Relaxed structures from a DFT study of interstitial Au in Al2O3 (R-3c)

They can include metastable forms and reference structures, such as a clean host or a free molecule. Learned potentials proposed many of the starting structures, and made any amorphous part.

A periodic cell (Al32AuO48, charge +3, atomic moments summing to 1.9 μB), relaxed in r2SCAN:
81
Lattice="-4.7595 -8.2436 0 -9.5189 0 0 -4.7595 -2.7479 -8.6638" pbc="T T T"
Al -9.52 -8.266 -8.439
Al -11.916 -4.109 -8.442
Al -7.12 -4.116 -8.441
Al -14.28 -8.248 -8.221
O -8.744 -6.759 -7.671
O -11.008 -5.543 -7.683
O -8.813 -4.199 -7.671
O -8.601 -9.61 -7.571
O -11.157 -8.363 -7.571
O -6.221 -5.485 -7.573
O -13.539 -4.237 -7.576
O -11.177 -2.645 -7.575
O -6.419 -2.647 -7.573
O -13.338 -9.621 -7.534
O -15.939 -8.376 -7.534
O -13.564 -6.743 -7.539
Al -11.926 -6.891 -6.774
Al -7.116 -6.881 -6.77
Al -4.76 -2.752 -6.761
Al -9.523 -2.729 -6.767
Al -9.536 -5.502 -6.677
Al -16.671 -9.61 -6.252
Al -11.903 -9.639 -6.252
Al -14.265 -5.493 -6.257
O -10.387 -6.973 -5.539
O -7.791 -5.525 -5.511
O -10.369 -4.016 -5.539
O -10.276 -9.779 -5.414
O -15.01 -9.734 -5.41
O -12.627 -8.141 -5.411
O -7.876 -8.088 -5.39
O -15.195 -6.871 -5.412
O -12.588 -5.633 -5.396
O -5.435 -4.016 -5.414
O -8.101 -2.784 -5.385
O -12.845 -2.705 -5.414
Al -9.514 -8.379 -4.602
Al -14.28 -8.246 -4.577
Al -12.018 -4.071 -4.594
Al -7.023 -4.052 -4.593
Au -9.52 -5.5 -4.336
Al -12.012 -6.942 -4.071
Al -7.019 -6.924 -4.07
Al -4.757 -2.749 -4.086
Al -9.523 -2.614 -4.062
O -10.936 -8.211 -3.278
O -6.45 -5.361 -3.267
O -3.842 -4.124 -3.251
O -11.161 -2.907 -3.273
O -6.41 -2.854 -3.252
O -4.028 -1.261 -3.253
O -6.192 -8.289 -3.249
O -13.601 -6.978 -3.249
O -11.247 -5.469 -3.152
O -8.76 -1.216 -3.248
O -8.668 -6.979 -3.124
O -8.65 -4.02 -3.123
Al -4.772 -5.502 -2.406
Al -7.133 -1.356 -2.41
Al -2.367 -1.384 -2.412
Al -9.502 -5.494 -1.984
Al -9.514 -8.265 -1.896
Al -14.278 -8.242 -1.902
Al -11.922 -4.114 -1.892
Al -7.11 -4.103 -1.887
O -12.618 -8.348 -1.09
O -7.86 -8.35 -1.089
O -5.499 -6.758 -1.087
O -12.816 -5.51 -1.09
O -5.472 -4.251 -1.123
O -7.881 -2.632 -1.092
O -3.098 -2.619 -1.129
O -10.436 -1.385 -1.092
O -5.699 -1.373 -1.129
O -10.224 -6.796 -0.991
O -8.029 -5.451 -0.98
O -10.294 -4.235 -0.992
Al -4.757 -2.747 -0.441
Al -11.917 -6.878 -0.222
Al -7.121 -6.886 -0.221
Al -9.518 -2.729 -0.223

A periodic cell (Al32AuO48, charge +1), relaxed in r2SCAN:
81
Lattice="-4.7595 -8.2436 0 -9.5189 0 0 -4.7595 -2.7479 -8.6638" pbc="T T T"
Al -14.285 -8.257 -8.426
Al -11.876 -4.132 -8.431
Al -7.132 -4.116 -8.405
Al -9.515 -8.241 -8.258
O -6.22 -5.581 -7.68
O -13.374 -9.6 -7.567
O -15.93 -8.37 -7.575
O -13.514 -6.765 -7.627
O -10.955 -5.494 -7.592
O -13.544 -4.24 -7.636
O -8.773 -4.225 -7.552
O -11.175 -2.65 -7.567
O -6.443 -2.584 -7.61
O -8.583 -9.622 -7.535
O -11.173 -8.341 -7.537
O -8.782 -6.748 -7.541
Al -4.785 -2.748 -6.782
Al -11.88 -6.853 -6.733
Al -7.135 -6.889 -6.734
Al -9.527 -2.729 -6.743
Al -14.288 -5.543 -6.51
Al -11.905 -9.584 -6.257
Al -9.513 -5.481 -6.25
Al -16.667 -9.62 -6.239
O -5.776 -3.984 -5.824
O -15.189 -6.928 -5.469
O -12.55 -5.583 -5.471
O -15.033 -9.729 -5.406
O -10.247 -9.71 -5.388
O -12.632 -8.106 -5.397
O -7.88 -8.13 -5.4
O -10.434 -6.852 -5.41
O -7.857 -5.62 -5.383
O -10.219 -3.996 -5.409
O -12.866 -2.759 -5.404
O -8.109 -2.666 -5.424
Al -7.26 -4.031 -4.68
Al -14.276 -8.274 -4.563
Al -9.534 -8.19 -4.565
Al -11.827 -4.062 -4.553
Au -4.943 -5.001 -4.187
Al -11.878 -6.879 -4.074
Al -7.199 -6.926 -4.051
Al -9.511 -2.717 -4.085
Al -4.701 -2.538 -4.022
O -8.578 -4.114 -3.273
O -6.386 -2.888 -3.289
O -10.969 -8.257 -3.245
O -6.191 -8.256 -3.244
O -13.495 -7.055 -3.154
O -8.843 -6.961 -3.247
O -11.195 -5.364 -3.245
O -11.085 -2.81 -3.224
O -8.762 -1.275 -3.24
O -3.984 -1.15 -3.224
O -3.656 -3.798 -3.12
O -6.57 -5.62 -2.948
Al -9.524 -5.484 -2.412
Al -7.116 -1.385 -2.405
Al -2.354 -1.362 -2.377
Al -4.769 -5.687 -2.053
Al -14.248 -8.315 -1.903
Al -9.513 -8.222 -1.903
Al -7.142 -4.162 -1.908
Al -11.868 -4.096 -1.873
O -12.601 -8.38 -1.061
O -7.862 -8.342 -1.078
O -10.262 -6.762 -1.075
O -10.226 -4.25 -1.109
O -7.84 -2.654 -1.115
O -10.431 -1.384 -1.079
O -5.657 -1.394 -1.096
O -12.799 -5.491 -1.021
O -8.091 -5.498 -1.038
O -5.477 -4.279 -1.035
O -3.088 -2.609 -1.039
O -5.446 -6.868 -0.936
Al -9.5 -2.764 -0.343
Al -11.884 -6.892 -0.213
Al -7.164 -6.876 -0.22
Al -4.739 -2.75 -0.229

A periodic cell (Al32AuO48, charge -1), relaxed in r2SCAN:
81
Lattice="-4.7595 -8.2436 0 -9.5189 0 0 -4.7595 -2.7479 -8.6638" pbc="T T T"
Al -14.288 -8.242 -8.425
Al -11.881 -4.128 -8.414
Al -9.518 -8.236 -8.33
Al -7.017 -4.087 -8.171
O -6.204 -5.775 -7.786
O -11.189 -10.596 -7.748
O -13.406 -9.572 -7.566
O -15.935 -8.411 -7.571
O -11.174 -8.251 -7.565
O -13.499 -6.759 -7.612
O -8.791 -6.752 -7.553
O -10.948 -5.467 -7.567
O -13.546 -4.238 -7.614
O -11.187 -2.656 -7.55
O -8.595 -9.621 -7.524
O -8.762 -4.203 -7.519
Al -4.849 -2.74 -6.767
Al -7.16 -6.948 -6.728
Al -11.882 -6.828 -6.716
Al -9.544 -2.704 -6.73
Al -14.337 -5.548 -6.531
O -6.186 -3.996 -6.394
Al -11.915 -9.539 -6.328
Al -16.691 -9.65 -6.217
Al -9.546 -5.5 -6.241
O -15.224 -7.019 -5.487
O -10.277 -9.77 -5.392
O -15.052 -9.737 -5.386
O -7.9 -8.171 -5.386
O -12.635 -8.111 -5.398
O -10.421 -6.896 -5.407
O -7.925 -5.688 -5.402
O -12.502 -5.616 -5.424
O -10.231 -3.998 -5.386
O -12.851 -2.764 -5.371
O -8.137 -2.607 -5.431
Al -7.285 -4.048 -4.889
Al -14.278 -8.272 -4.557
Al -9.539 -8.253 -4.554
Al -11.871 -4.098 -4.507
Au -5.212 -4.898 -4.436
Al -11.871 -6.86 -4.084
Al -9.519 -2.711 -4.07
Al -7.185 -6.906 -4.019
Al -4.723 -2.662 -3.939
O -8.545 -4.112 -3.318
O -6.19 -8.261 -3.223
O -10.976 -8.241 -3.234
O -13.496 -6.988 -3.195
O -8.844 -6.977 -3.247
O -11.141 -5.378 -3.242
O -11.091 -2.799 -3.186
O -6.401 -2.779 -3.157
O -8.779 -1.244 -3.221
O -4.007 -1.203 -3.204
O -3.637 -3.949 -3.007
O -6.558 -5.693 -2.807
Al -9.494 -5.475 -2.428
Al -7.134 -1.341 -2.374
Al -2.366 -1.342 -2.3
Al -4.688 -5.52 -2.198
Al -7.11 -4.121 -1.967
Al -14.258 -8.232 -1.901
Al -9.512 -8.212 -1.899
Al -11.84 -4.064 -1.82
O -12.605 -8.353 -1.058
O -7.866 -8.282 -1.114
O -10.262 -6.754 -1.07
O -10.188 -4.245 -1.142
O -7.847 -2.631 -1.088
O -5.363 -6.759 -0.985
O -12.761 -5.472 -0.997
O -8.117 -5.438 -1.036
O -5.455 -4.207 -1.041
O -3.064 -2.561 -1.001
O -10.41 -1.334 -1.026
O -5.655 -1.341 -1.037
Al -9.495 -2.765 -0.352
Al -7.134 -6.797 -0.349
Al -11.883 -6.88 -0.197
Al -4.708 -2.711 -0.216

A periodic cell (Al32AuO48, charge -3), relaxed in r2SCAN:
81
Lattice="-4.7595 -8.2436 0 -9.5189 0 0 -4.7595 -2.7479 -8.6638" pbc="T T T"
Al -14.313 -8.246 -8.355
Al -11.88 -4.119 -8.433
Al -9.455 -8.258 -8.335
Al -7.03 -4.049 -8.117
O -11.209 -10.561 -7.84
O -13.44 -6.732 -7.664
O -6.162 -5.696 -7.74
O -15.971 -8.402 -7.591
O -11.148 -8.252 -7.64
O -8.771 -6.751 -7.592
O -10.957 -5.474 -7.595
O -13.544 -4.218 -7.618
O -8.812 -4.173 -7.566
O -11.186 -2.657 -7.566
O -13.47 -9.566 -7.491
O -8.58 -9.639 -7.481
Al -11.853 -6.879 -6.748
Al -7.129 -6.894 -6.674
Al -4.866 -2.804 -6.656
Al -9.576 -2.7 -6.709
Al -14.167 -5.581 -6.486
Al -11.927 -9.59 -6.39
O -6.381 -3.875 -6.358
Al -9.604 -5.497 -6.293
Al -16.685 -9.602 -6.214
O -15.026 -7.081 -5.73
O -12.469 -5.658 -5.47
O -8.05 -5.662 -5.519
O -15.068 -9.724 -5.364
O -10.275 -9.732 -5.422
O -12.585 -8.145 -5.423
O -7.848 -8.125 -5.384
O -10.409 -6.921 -5.438
O -10.27 -4.002 -5.396
O -8.208 -2.603 -5.388
O -12.744 -2.701 -5.347
Al -7.433 -4.102 -4.886
Al -14.268 -8.24 -4.6
Al -9.474 -8.247 -4.576
Al -11.929 -4.123 -4.529
Au -5.413 -5.004 -4.433
Al -11.843 -6.883 -4.12
Al -9.559 -2.698 -4.062
Al -4.718 -2.731 -3.993
Al -7.112 -6.721 -3.772
O -10.953 -8.248 -3.251
O -11.144 -5.389 -3.269
O -8.589 -4.123 -3.276
O -6.155 -8.243 -3.226
O -13.449 -7.013 -3.228
O -8.848 -6.946 -3.237
O -11.112 -2.799 -3.173
O -8.763 -1.252 -3.225
O -4.006 -1.22 -3.23
O -6.393 -2.792 -3.147
O -3.654 -4 -3.03
Al -9.553 -5.469 -2.362
Al -7.108 -1.358 -2.393
Al -2.358 -1.323 -2.307
O -6.635 -5.893 -2.233
Al -4.691 -5.541 -2.233
Al -14.197 -8.263 -1.922
Al -9.519 -8.21 -1.918
Al -7.123 -4.131 -1.927
Al -11.872 -4.041 -1.836
O -7.866 -8.253 -1.167
O -12.557 -8.379 -1.075
O -10.297 -6.773 -1.078
O -10.261 -4.213 -1.121
O -7.856 -2.624 -1.09
O -5.642 -1.351 -1.056
O -10.397 -1.331 -1.051
O -12.731 -5.459 -1.014
O -5.426 -4.188 -1.046
O -3.062 -2.541 -1.012
O -5.133 -6.84 -0.928
O -8.277 -5.391 -0.943
Al -7.014 -6.725 -0.567
Al -9.517 -2.758 -0.328
Al -11.897 -6.884 -0.196
Al -4.692 -2.711 -0.232

A periodic cell (Al32AuO48, charge -2, atomic moments summing to 0.6 μB), relaxed in r2SCAN:
81
Lattice="-4.7595 -8.2436 0 -9.5189 0 0 -4.7595 -2.7479 -8.6638" pbc="T T T"
Al -14.309 -8.234 -8.368
Al -11.884 -4.119 -8.418
Al -9.484 -8.233 -8.308
Al -7.015 -4.063 -8.18
O -11.227 -10.584 -7.79
O -6.211 -5.729 -7.796
O -13.471 -6.706 -7.658
O -15.971 -8.416 -7.599
O -11.166 -8.238 -7.602
O -8.781 -6.742 -7.558
O -10.95 -5.457 -7.567
O -13.546 -4.208 -7.612
O -11.188 -2.657 -7.552
O -13.461 -9.555 -7.506
O -8.585 -9.614 -7.491
O -8.766 -4.184 -7.546
Al -4.858 -2.723 -6.75
Al -7.137 -6.924 -6.709
Al -11.889 -6.829 -6.732
Al -9.554 -2.702 -6.724
Al -14.302 -5.536 -6.513
Al -11.937 -9.538 -6.386
O -6.152 -3.985 -6.356
Al -9.561 -5.494 -6.259
Al -16.687 -9.628 -6.21
O -15.066 -7.097 -5.75
O -7.97 -5.659 -5.456
O -15.061 -9.746 -5.368
O -10.287 -9.733 -5.428
O -12.607 -8.111 -5.41
O -7.862 -8.136 -5.37
O -10.43 -6.886 -5.418
O -12.55 -5.599 -5.439
O -10.243 -3.999 -5.392
O -12.828 -2.755 -5.374
O -8.143 -2.617 -5.428
Al -7.299 -4.057 -4.888
Al -9.515 -8.253 -4.57
Al -14.282 -8.246 -4.605
Al -11.892 -4.103 -4.517
Au -5.375 -5.086 -4.344
Al -11.859 -6.871 -4.099
Al -9.522 -2.715 -4.07
Al -4.743 -2.727 -3.967
Al -7.158 -6.81 -3.874
O -11.142 -5.383 -3.262
O -8.546 -4.131 -3.297
O -10.963 -8.251 -3.247
O -6.163 -8.261 -3.233
O -13.451 -7.012 -3.19
O -8.858 -6.962 -3.24
O -11.106 -2.806 -3.196
O -8.766 -1.256 -3.23
O -4.014 -1.226 -3.23
O -6.408 -2.797 -3.147
O -3.653 -4.004 -3.041
O -6.634 -5.836 -2.378
Al -9.53 -5.471 -2.383
Al -7.119 -1.35 -2.384
Al -2.366 -1.338 -2.327
Al -4.671 -5.543 -2.167
Al -14.213 -8.26 -1.92
Al -9.52 -8.213 -1.912
Al -7.128 -4.118 -1.911
Al -11.859 -4.05 -1.837
O -7.859 -8.264 -1.157
O -12.574 -8.369 -1.063
O -10.284 -6.766 -1.079
O -10.235 -4.221 -1.142
O -7.853 -2.615 -1.085
O -12.739 -5.453 -0.998
O -8.232 -5.395 -0.951
O -5.434 -4.195 -1.022
O -3.076 -2.548 -1.031
O -10.406 -1.334 -1.047
O -5.646 -1.346 -1.045
O -5.204 -6.825 -0.918
Al -7.04 -6.738 -0.548
Al -9.507 -2.765 -0.341
Al -11.888 -6.881 -0.2
Al -4.697 -2.702 -0.217

A periodic cell (Al32AuO48, atomic moments summing to 0.8 μB), relaxed in r2SCAN:
81
Lattice="-4.7595 -8.2436 0 -9.5189 0 0 -4.7595 -2.7479 -8.6638" pbc="T T T"
Al -14.287 -8.243 -8.421
Al -11.879 -4.124 -8.429
Al -7.115 -4.092 -8.383
Al -9.512 -8.234 -8.312
O -6.217 -5.612 -7.713
O -6.446 -2.506 -7.68
O -13.387 -9.585 -7.569
O -15.935 -8.377 -7.582
O -11.17 -8.31 -7.557
O -13.509 -6.752 -7.622
O -8.786 -6.744 -7.553
O -10.953 -5.479 -7.582
O -13.54 -4.227 -7.632
O -11.183 -2.645 -7.564
O -8.585 -9.61 -7.533
O -8.766 -4.208 -7.542
Al -4.803 -2.722 -6.783
Al -7.144 -6.899 -6.736
Al -11.878 -6.846 -6.728
Al -9.539 -2.714 -6.741
Al -14.287 -5.534 -6.51
Al -11.908 -9.568 -6.287
Al -16.683 -9.624 -6.229
Al -9.528 -5.485 -6.248
O -5.924 -3.931 -6.027
O -15.202 -6.991 -5.511
O -12.537 -5.601 -5.451
O -15.049 -9.733 -5.402
O -10.259 -9.724 -5.389
O -12.633 -8.108 -5.404
O -7.893 -8.14 -5.394
O -10.431 -6.867 -5.413
O -7.89 -5.635 -5.392
O -10.234 -3.995 -5.402
O -12.87 -2.762 -5.39
O -8.136 -2.634 -5.433
Al -7.284 -4.015 -4.748
Al -14.279 -8.27 -4.57
Al -9.541 -8.217 -4.564
Al -11.864 -4.086 -4.533
Au -5.159 -4.948 -4.323
Al -11.879 -6.866 -4.081
Al -9.528 -2.71 -4.082
Al -7.201 -6.906 -4.035
Al -4.712 -2.608 -3.975
O -8.574 -4.111 -3.293
O -6.193 -8.251 -3.247
O -10.976 -8.248 -3.242
O -13.491 -7.025 -3.177
O -8.852 -6.97 -3.246
O -11.168 -5.37 -3.244
O -11.099 -2.804 -3.214
O -6.418 -2.828 -3.239
O -8.778 -1.258 -3.238
O -3.998 -1.178 -3.217
O -3.647 -3.889 -3.06
O -6.595 -5.682 -2.825
Al -9.515 -5.48 -2.413
Al -7.135 -1.36 -2.397
Al -2.357 -1.348 -2.369
Al -4.718 -5.588 -2.146
Al -14.252 -8.261 -1.91
Al -9.519 -8.216 -1.907
Al -11.851 -4.078 -1.854
Al -7.135 -4.141 -1.927
O -12.603 -8.362 -1.063
O -7.863 -8.316 -1.097
O -10.263 -6.755 -1.074
O -10.216 -4.235 -1.114
O -7.848 -2.637 -1.103
O -10.423 -1.353 -1.075
O -5.658 -1.367 -1.072
O -5.4 -6.803 -0.96
O -12.78 -5.476 -1.015
O -8.116 -5.464 -1.023
O -5.47 -4.235 -1.039
O -3.081 -2.579 -1.029
Al -7.148 -6.833 -0.273
Al -9.502 -2.747 -0.341
Al -11.884 -6.878 -0.21
Al -4.733 -2.732 -0.225

A periodic cell (Al32AuO48, charge +2, atomic moments summing to 1 μB), relaxed in r2SCAN:
81
Lattice="-4.7595 -8.2436 0 -9.5189 0 0 -4.7595 -2.7479 -8.6638" pbc="T T T"
Al -14.284 -8.244 -8.424
Al -11.872 -4.114 -8.426
Al -7.155 -4.101 -8.429
Al -9.529 -8.228 -8.225
O -6.251 -5.538 -7.666
O -13.567 -4.193 -7.667
O -13.372 -9.587 -7.564
O -15.919 -8.348 -7.558
O -13.529 -6.732 -7.633
O -10.975 -5.484 -7.571
O -8.782 -4.223 -7.562
O -11.172 -2.636 -7.557
O -6.445 -2.595 -7.606
O -8.58 -9.603 -7.533
O -11.189 -8.336 -7.53
O -8.799 -6.734 -7.529
Al -4.79 -2.707 -6.785
Al -11.895 -6.852 -6.732
Al -7.157 -6.876 -6.746
Al -9.521 -2.727 -6.744
Al -14.316 -5.445 -6.611
Al -11.916 -9.578 -6.252
Al -16.66 -9.617 -6.237
Al -9.514 -5.477 -6.242
O -5.676 -3.911 -5.675
O -15.174 -6.933 -5.461
O -12.563 -5.51 -5.487
O -15.032 -9.741 -5.394
O -10.255 -9.684 -5.411
O -12.64 -8.078 -5.377
O -7.873 -8.122 -5.403
O -10.446 -6.844 -5.389
O -7.834 -5.61 -5.386
O -10.209 -3.996 -5.404
O -12.857 -2.755 -5.4
O -8.1 -2.674 -5.419
Al -9.525 -8.213 -4.566
Al -11.809 -4.04 -4.569
Al -7.235 -4.031 -4.647
Al -14.263 -8.331 -4.535
Au -4.792 -5.383 -4.269
Al -7.225 -6.932 -4.058
Al -9.514 -2.743 -4.078
Al -4.75 -2.592 -4.092
Al -11.825 -6.921 -4.028
O -8.587 -4.125 -3.262
O -6.382 -2.915 -3.289
O -10.946 -8.288 -3.233
O -6.186 -8.228 -3.245
O -8.833 -6.969 -3.239
O -11.208 -5.363 -3.246
O -3.806 -3.937 -3.162
O -11.146 -2.839 -3.237
O -8.773 -1.3 -3.229
O -3.997 -1.2 -3.247
O -13.411 -7.109 -3.059
O -6.499 -5.512 -3.071
Al -9.527 -5.491 -2.403
Al -7.114 -1.4 -2.399
Al -2.372 -1.356 -2.398
Al -4.734 -5.619 -2.003
Al -14.242 -8.303 -1.871
Al -9.518 -8.24 -1.9
Al -11.877 -4.098 -1.886
Al -7.14 -4.136 -1.908
O -7.867 -8.345 -1.086
O -10.257 -6.756 -1.076
O -8.066 -5.498 -1.067
O -10.233 -4.246 -1.111
O -7.839 -2.647 -1.116
O -3.113 -2.625 -1.074
O -10.451 -1.384 -1.101
O -5.663 -1.397 -1.087
O -12.594 -8.383 -1.04
O -5.461 -6.834 -0.953
O -12.785 -5.466 -0.993
O -5.492 -4.268 -1.016
Al -9.501 -2.754 -0.399
Al -11.878 -6.885 -0.207
Al -7.168 -6.873 -0.217
Al -4.75 -2.741 -0.222

A periodic cell (Al32AuO48, charge +4, atomic moments summing to 0.9 μB), relaxed in r2SCAN:
81
Lattice="-4.7595 -8.2436 0 -9.5189 0 0 -4.7595 -2.7479 -8.6638" pbc="T T T"
Al -9.518 -8.276 -8.445
Al -11.92 -4.112 -8.438
Al -7.128 -4.116 -8.436
Al -14.271 -8.252 -8.205
O -8.726 -6.773 -7.688
O -11.011 -5.55 -7.69
O -8.819 -4.208 -7.659
O -8.591 -9.615 -7.578
O -11.153 -8.365 -7.574
O -13.546 -4.24 -7.571
O -6.425 -2.65 -7.578
O -13.331 -9.625 -7.535
O -15.929 -8.399 -7.535
O -13.578 -6.739 -7.534
O -6.248 -5.483 -7.544
O -11.165 -2.675 -7.545
Al -11.935 -6.896 -6.789
Al -7.111 -6.914 -6.787
Al -4.763 -2.754 -6.768
Al -9.5 -2.727 -6.77
Al -9.54 -5.544 -6.705
Al -16.667 -9.624 -6.253
Al -11.901 -9.642 -6.26
Al -14.27 -5.489 -6.252
O -10.381 -6.993 -5.575
O -7.88 -5.505 -5.458
O -10.342 -4.104 -5.473
O -15.01 -9.762 -5.402
O -10.28 -9.793 -5.42
O -12.636 -8.148 -5.421
O -7.871 -8.084 -5.393
O -15.214 -6.865 -5.416
O -12.585 -5.638 -5.392
O -5.44 -4.019 -5.405
O -8.107 -2.787 -5.376
O -12.844 -2.709 -5.411
Al -9.518 -8.395 -4.632
Al -14.285 -8.252 -4.581
Al -12.042 -4.071 -4.591
Al -7.016 -4.027 -4.571
Au -9.516 -5.5 -4.337
Al -12.022 -6.969 -4.093
Al -6.997 -6.923 -4.073
Al -4.752 -2.743 -4.082
Al -9.519 -2.6 -4.032
O -6.193 -8.285 -3.252
O -10.929 -8.207 -3.287
O -13.597 -6.976 -3.257
O -6.452 -5.356 -3.271
O -11.165 -2.912 -3.27
O -4.027 -1.233 -3.261
O -8.697 -6.891 -3.19
O -11.159 -5.489 -3.205
O -3.824 -4.13 -3.246
O -6.401 -2.847 -3.243
O -8.757 -1.203 -3.243
O -8.656 -4.001 -3.088
Al -4.767 -5.505 -2.411
Al -7.135 -1.353 -2.404
Al -2.371 -1.37 -2.41
Al -9.497 -5.449 -1.957
Al -9.536 -8.267 -1.893
Al -14.274 -8.241 -1.895
Al -11.927 -4.079 -1.875
Al -7.102 -4.098 -1.873
O -12.612 -8.345 -1.086
O -7.872 -8.319 -1.118
O -5.492 -6.754 -1.091
O -12.789 -5.512 -1.119
O -5.459 -4.256 -1.129
O -7.884 -2.629 -1.089
O -3.109 -2.595 -1.128
O -10.446 -1.38 -1.085
O -5.706 -1.37 -1.129
O -10.218 -6.786 -1.004
O -8.026 -5.444 -0.973
O -10.312 -4.221 -0.975
Al -4.766 -2.742 -0.457
Al -11.909 -6.878 -0.226
Al -7.117 -6.882 -0.225
Al -9.52 -2.719 -0.217

A periodic cell (Al32AuO48, charge +5), relaxed in r2SCAN:
81
Lattice="-4.7595 -8.2436 0 -9.5189 0 0 -4.7595 -2.7479 -8.6638" pbc="T T T"
Al -9.513 -8.27 -8.438
Al -11.923 -4.115 -8.439
Al -7.119 -4.108 -8.438
Al -14.279 -8.247 -8.188
O -8.728 -6.762 -7.683
O -11.015 -5.553 -7.687
O -8.818 -4.18 -7.681
O -8.588 -9.611 -7.577
O -13.546 -4.246 -7.58
O -6.423 -2.635 -7.578
O -13.314 -9.601 -7.534
O -15.934 -8.403 -7.534
O -11.129 -8.328 -7.532
O -13.591 -6.733 -7.537
O -6.261 -5.479 -7.534
O -11.164 -2.685 -7.535
Al -11.961 -6.873 -6.796
Al -7.111 -6.922 -6.793
Al -4.759 -2.75 -6.777
Al -9.489 -2.7 -6.792
Al -9.526 -5.499 -6.735
Al -16.671 -9.621 -6.254
Al -11.891 -9.63 -6.255
Al -14.274 -5.486 -6.257
O -10.299 -6.897 -5.479
O -7.906 -5.479 -5.464
O -10.342 -4.124 -5.477
O -15.009 -9.751 -5.417
O -10.276 -9.783 -5.413
O -12.611 -8.129 -5.417
O -7.871 -8.076 -5.383
O -15.216 -6.86 -5.417
O -12.576 -5.64 -5.387
O -5.43 -4.013 -5.414
O -8.112 -2.784 -5.381
O -12.849 -2.7 -5.413
Al -9.495 -8.419 -4.601
Al -14.28 -8.244 -4.584
Al -12.061 -4.062 -4.598
Al -6.999 -4.015 -4.596
Au -9.518 -5.502 -4.339
Al -12.037 -6.979 -4.067
Al -6.977 -6.932 -4.066
Al -4.758 -2.75 -4.079
Al -9.542 -2.574 -4.063
O -10.925 -8.211 -3.281
O -6.462 -5.355 -3.276
O -11.165 -2.92 -3.28
O -6.188 -8.294 -3.25
O -13.606 -6.981 -3.25
O -8.695 -6.871 -3.186
O -11.13 -5.514 -3.199
O -8.739 -4.098 -3.185
O -3.821 -4.135 -3.246
O -6.426 -2.866 -3.245
O -8.761 -1.211 -3.249
O -4.029 -1.243 -3.246
Al -4.763 -5.509 -2.407
Al -7.146 -1.365 -2.408
Al -2.367 -1.374 -2.409
Al -9.548 -8.295 -1.871
Al -14.278 -8.244 -1.886
Al -9.511 -5.496 -1.926
Al -11.926 -4.073 -1.869
Al -7.076 -4.122 -1.867
O -12.614 -8.359 -1.085
O -7.873 -8.31 -1.128
O -5.492 -6.748 -1.083
O -12.776 -5.517 -1.129
O -5.446 -4.262 -1.127
O -7.908 -2.667 -1.131
O -3.103 -2.591 -1.129
O -10.449 -1.384 -1.086
O -5.723 -1.394 -1.128
O -10.219 -6.815 -0.981
O -8.021 -5.442 -0.975
O -10.309 -4.232 -0.98
Al -4.758 -2.748 -0.475
Al -11.918 -6.887 -0.224
Al -7.114 -6.88 -0.223
Al -9.524 -2.724 -0.225

A periodic cell (Al32AuO48, charge -5), relaxed in r2SCAN:
81
Lattice="-4.7595 -8.2436 0 -9.5189 0 0 -4.7595 -2.7479 -8.6638" pbc="T T T"
Al -9.442 -8.27 -8.364
Al -11.875 -4.133 -8.435
Al -7.019 -4.018 -8.078
Al -14.298 -8.134 -8.019
O -11.211 -10.531 -7.892
O -16.094 -8.468 -7.693
O -13.244 -6.604 -7.742
O -6.158 -5.649 -7.727
O -11.114 -8.249 -7.64
O -8.748 -6.751 -7.599
O -10.898 -5.461 -7.596
O -13.536 -4.194 -7.623
O -8.628 -9.68 -7.498
O -8.796 -4.164 -7.55
O -11.192 -2.683 -7.547
O -13.48 -9.594 -7.401
Al -11.748 -6.877 -6.738
Al -7.079 -6.888 -6.667
Al -9.598 -2.708 -6.65
Al -4.87 -2.83 -6.645
Al -14.046 -5.652 -6.454
Al -11.916 -9.623 -6.362
Al -16.72 -9.641 -6.255
O -14.801 -7.41 -6.273
Al -9.562 -5.486 -6.286
O -6.467 -3.734 -6.337
O -12.331 -5.64 -5.475
O -8.027 -5.626 -5.499
O -10.264 -9.732 -5.439
O -12.542 -8.121 -5.415
O -7.833 -8.146 -5.423
O -10.338 -6.934 -5.442
O -10.255 -3.995 -5.383
O -12.786 -2.754 -5.368
O -15.128 -9.717 -5.324
O -8.244 -2.57 -5.305
Al -7.426 -4.057 -4.834
Al -14.369 -8.041 -4.662
Al -9.45 -8.278 -4.577
Au -5.492 -5.109 -4.483
Al -11.896 -4.12 -4.517
Al -11.82 -6.871 -4.113
Al -4.794 -2.814 -3.975
Al -9.57 -2.631 -4.016
Al -7.097 -6.759 -3.736
O -10.945 -8.239 -3.276
O -6.197 -8.285 -3.152
O -13.4 -7.008 -3.178
O -8.84 -6.973 -3.243
O -11.107 -5.381 -3.245
O -8.629 -4.094 -3.221
O -11.133 -2.8 -3.169
O -4.014 -1.266 -3.247
O -8.786 -1.218 -3.19
O -3.64 -4.043 -3.084
O -6.388 -2.614 -3.129
Al -7.151 -1.276 -2.372
Al -4.721 -5.516 -2.281
Al -2.388 -1.351 -2.276
O -6.774 -5.91 -2.193
Al -9.552 -5.498 -2.235
Al -7.026 -4.075 -2.132
Al -14.235 -8.258 -1.934
Al -9.53 -8.23 -1.935
Al -11.869 -4.067 -1.847
O -10.375 -6.851 -1.167
O -12.593 -8.378 -1.06
O -7.9 -8.289 -1.149
O -10.283 -4.18 -1.082
O -5.43 -4.169 -1.075
O -7.836 -2.608 -1.121
O -5.166 -6.815 -0.971
O -12.763 -5.457 -1.043
O -3.091 -2.58 -1.04
O -10.411 -1.33 -1.027
O -5.639 -1.334 -1.024
O -8.399 -5.494 -0.798
Al -7.074 -6.718 -0.57
Al -11.898 -6.895 -0.256
Al -9.49 -2.737 -0.326
Al -4.692 -2.708 -0.226
